Relaxed structures: W2Mo2Se3Te5

In W2Mo2Se3Te5, one Te atom in 15 (site 4 of 5) was replaced by Cl or Sb. All runs used one cell of 36 atoms, in which the atoms and the lattice relaxed.

W2Mo2Se3Te5 (P3m1), relaxed in rev-vdW-DF2 (VASP):
{"group": "P3m1", "cell": {"a": 3.448, "c": 27.356}, "sites": [["Mo", "1b", "1/3", "2/3", 0.3738], ["Mo", "1b", "1/3", "2/3", 0.8816], ["Se", "1c", "2/3", "1/3", 0.3141], ["Se", "1c", "2/3", "1/3", 0.4333], ["Se", "1c", "2/3", "1/3", 0.9406], ["Te", "1b", "1/3", "2/3", 0.0594], ["Te", "1b", "1/3", "2/3", 0.1953], ["Te", "1b", "1/3", "2/3", 0.5523], ["Te", "1b", "1/3", "2/3", 0.6882], ["Te", "1c", "2/3", "1/3", 0.8136], ["W", "1c", "2/3", "1/3", 0.1274], ["W", "1c", "2/3", "1/3", 0.6203]]}

Cl substituting for Te (site 4 of 5) in W2Mo2Se3Te5 (P3m1), 1 in 15, relaxed in rev-vdW-DF2 (VASP):
{"group": "P31m", "cell": {"a": 5.942, "c": 27.248}, "sites": [["Cl", "1a", 0, 0, 0.8152], ["Mo", "1a", 0, 0, 0.117], ["Mo", "1a", 0, 0, 0.6272], ["Mo", "2b", "1/3", "2/3", 0.1171], ["Mo", "2b", "1/3", "2/3", 0.6277], ["Se", "3c", 0, 0.3319, 0.6873], ["Se", "3c", 0, 0.3336, 0.0576], ["Se", "3c", 0, 0.3338, 0.5677], ["Te", "1a", 0, 0, 0.3113], ["Te", "1a", 0, 0, 0.4482], ["Te", "1a", 0, 0, 0.9416], ["Te", "2b", "1/3", "2/3", 0.3113], ["Te", "2b", "1/3", "2/3", 0.4483], ["Te", "2b", "1/3", "2/3", 0.8019], ["Te", "2b", "1/3", "2/3", 0.9397], ["Te", "3c", 0, 0.3333, 0.1858], ["W", "3c", 0, 0.3307, 0.8712], ["W", "3c", 0, 0.3335, 0.3797]]}

Sb substituting for Te (site 4 of 5) in W2Mo2Se3Te5 (P3m1), 1 in 15, spin-polarized, relaxed in rev-vdW-DF2 (VASP):
{"group": "P31m", "cell": {"a": 5.951, "c": 27.458}, "sites": [["Mo", "1a", 0, 0, 0.1188], ["Mo", "1a", 0, 0, 0.6259], ["Mo", "2b", "1/3", "2/3", 0.1188], ["Mo", "2b", "1/3", "2/3", 0.6258], ["Sb", "1a", 0, 0, 0.8017], ["Se", "3c", 0, 0.3332, 0.6855], ["Se", "3c", 0, 0.3332, 0.5664], ["Se", "3c", 0, 0.3333, 0.0598], ["Te", "1a", 0, 0, 0.3118], ["Te", "1a", 0, 0, 0.4475], ["Te", "1a", 0, 0, 0.9408], ["Te", "2b", "1/3", "2/3", 0.3117], ["Te", "2b", "1/3", "2/3", 0.4476], ["Te", "2b", "1/3", "2/3", 0.8047], ["Te", "2b", "1/3", "2/3", 0.9415], ["Te", "3c", 0, 0.3333, 0.1868], ["W", "3c", 0, 0.3335, 0.3796], ["W", "3c", 0, 0.3336, 0.8732]]}
